NbRu2Zn (P4/mmm)

NbRu2Zn was built from VRu2Zn (P4/mmm) by replacing V by Nb.

r2SCAN: meta-GGA DFT (VASP), gave the structure
PBEsol: plane-wave DFT (VASP), relaxed for itself
RPA@r2SCAN: random-phase approximation (VASP), at the r2SCAN geometry
PET-MAD-S 1.6: machine-learned potential, relaxed for itself

Computing times, on virtual CPUs of a shared Intel Xeon server
Method | k-points | One run
r2SCAN (VASP) | 13×13×7 | not given
r2SCAN (GPAW) | 13×13×7 | 2.6 min on 4 CPUs
PBEsol (VASP) | 13×13×7 | not given
MS-PBEl (VASP) | 13×13×7 | not given
RPA@r2SCAN (VASP) | n/a | not given
PET-MAD-S 1.6 | n/a | under 1 s on 1 CPU
One run is the wall time to compute the 4-atom cell from scratch, at fixed geometry with those k-points, plus any analysis of its bands, orbitals and charges, which differs between methods. The RPA's time for a cell covers about twenty starts of its program, on the primitive cell and several k-meshes, which count as one run.

The RPA's numerical error is about 5 meV per atom in a crystal with a clear gap and 15 in one without, or at times three times that, so it doesn't resolve smaller differences. The density of states is a broadened average over interpolated bands, and can be 20% or more from the value at the Fermi level itself.

Method | Formation energy (eV/atom) | Volume per atom (Å³) | Bulk modulus (GPa) | Density of states within 0.4 eV of E_F (states/eV per atom)
r2SCAN | −0.325 | 14.59 | n/a | 0.54
PBEsol | −0.243 | 14.32 | n/a | 0.59
RPA@r2SCAN | −0.299 | n/a | n/a | n/a
PET-MAD-S 1.6 | −0.324 | 14.62 | 204 | n/a

It has no band gap in r2SCAN, and the states at the Fermi level are mainly Ru d.

At 0 K, PET-MAD-S 1.6 finds no imaginary vibration in a supercell of 16 atoms.

The crystal is tetragonal (P4/mmm). Its primitive cell in POSCAR format:
NbRu2Zn
1.0
3.1375 0 0
0 3.1375 0
0 0 5.9297
Nb Zn Ru
1 1 2
Direct
0 0 0
0 0 0.5
0.5 0.5 0.2567
0.5 0.5 0.7433